Relaxed structures: SrSnCO

In SrSnCO, one O atom in 9 was replaced by N or Cl. All runs used one cell of 36 atoms, in which the atoms and the lattice relaxed.

SrSnCO (P3m1), relaxed in PBEsol (VASP):
{"group": "P3m1", "cell": {"a": 3.742, "c": 6.15}, "sites": [["C", "1c", "2/3", "1/3", 0.4257], ["O", "1a", 0, 0, 0.8455], ["Sn", "1a", 0, 0, 0.5003], ["Sr", "1c", "2/3", "1/3", 0.9784]]}

N substituting for O in SrSnCO (P3m1), 1 in 9, spin-polarized, relaxed in PBEsol (VASP):
{"group": "R3m", "cell": {"a": 11.246, "c": 18.46}, "sites": [["C", "9b", 0.2216, 0.4432, 0.5269], ["C", "9b", 0.222, 0.444, 0.8575], ["C", "9b", 0.2221, 0.1111, 0.5223], ["N", "3a", 0, 0, 0.7169], ["O", "3a", 0, 0, 0.0526], ["O", "3a", 0, 0, 0.3848], ["O", "18c", 0.0007, 0.3336, 0.0525], ["Sn", "3a", 0, 0, 0.1669], ["Sn", "3a", 0, 0, 0.5], ["Sn", "3a", 0, 0, 0.828], ["Sn", "18c", 0.0002, 0.3344, 0.1667], ["Sr", "9b", 0.2213, 0.4427, 0.3383], ["Sr", "9b", 0.2218, 0.4435, 0.6755], ["Sr", "9b", 0.2222, 0.4443, 0.0081]]}

Cl substituting for O in SrSnCO (P3m1), 1 in 9, relaxed in PBEsol (VASP):
{"group": "R3m", "cell": {"a": 11.302, "c": 18.828}, "sites": [["C", "9b", 0.2209, 0.4417, 0.5355], ["C", "9b", 0.2213, 0.4425, 0.8597], ["C", "9b", 0.222, 0.444, 0.178], ["Cl", "3a", 0, 0, 0.7138], ["O", "3a", 0, 0, 0.0564], ["O", "3a", 0, 0, 0.3779], ["O", "18c", 0.0138, 0.3415, 0.3857], ["Sn", "3a", 0, 0, 0.1702], ["Sn", "3a", 0, 0, 0.4931], ["Sn", "3a", 0, 0, 0.8616], ["Sn", "18c", 0.005, 0.3377, 0.499], ["Sr", "9b", 0.209, 0.4181, 0.3184], ["Sr", "9b", 0.2193, 0.4386, 0.0147], ["Sr", "9b", 0.2205, 0.441, 0.6832]]}
